Relaxed structures: SnGe2SiO8

In SnGe2SiO8, every Ge atom was replaced by Hf or Pb. Each began in the structure of SnGe2SiO8, and the atoms and the lattice relaxed within its symmetry.

SnGe2SiO8 (Cmmm), relaxed in r2SCAN:
{"group": "Cmmm", "cell": {"a": 6.215, "b": 6.332, "c": 5.834}, "sites": [["Ge", "4k", 0, 0, 0.239], ["O", "4i", 0, 0.2026, 0], ["O", "4j", 0, 0.1811, 0.5], ["O", "8o", 0.1947, 0.5, 0.2224], ["Si", "2b", 0, 0.5, 0], ["Sn", "2c", 0, 0.5, 0.5]]}

SnHf2SiO8 (Cmmm), relaxed in PBEsol:
{"group": "Cmmm", "cell": {"a": 6.576, "b": 6.617, "c": 6.168}, "sites": [["Hf", "4k", 0, 0, 0.24], ["O", "4g", 0.2189, 0, 0], ["O", "4h", 0.1943, 0, 0.5], ["O", "8n", 0, 0.3155, 0.2201], ["Si", "2b", 0, 0.5, 0], ["Sn", "2c", 0, 0.5, 0.5]]}

SnPb2SiO8 (Cmmm), relaxed in PBEsol:
{"group": "Cmmm", "cell": {"a": 6.695, "b": 6.737, "c": 6.341}, "sites": [["O", "4g", 0.2288, 0, 0], ["O", "4h", 0.1999, 0, 0.5], ["O", "8n", 0, 0.3241, 0.2219], ["Pb", "4k", 0, 0, 0.2383], ["Si", "2b", 0, 0.5, 0], ["Sn", "2c", 0, 0.5, 0.5]]}

SnHf2SiO8 (Cmmm), held on the lattice of SnGe2SiO8, relaxed in r2SCAN:
{"group": "Cmmm", "cell": {"a": 6.215, "b": 6.332, "c": 5.834}, "sites": [["Hf", "4k", 0, 0, 0.24], ["O", "4i", 0, 0.2262, 0], ["O", "4j", 0, 0.1983, 0.5], ["O", "8o", 0.1854, 0.5, 0.2203], ["Si", "2b", 0, 0.5, 0], ["Sn", "2c", 0, 0.5, 0.5]]}

SnHf2SiO8 (Cmmm), held on the lattice of SnGe2SiO8, relaxed in PBEsol:
{"group": "Cmmm", "cell": {"a": 6.237, "b": 6.347, "c": 5.857}, "sites": [["Hf", "4k", 0, 0, 0.2402], ["O", "4i", 0, 0.2251, 0], ["O", "4j", 0, 0.1976, 0.5], ["O", "8o", 0.1857, 0.5, 0.22], ["Si", "2b", 0, 0.5, 0], ["Sn", "2c", 0, 0.5, 0.5]]}
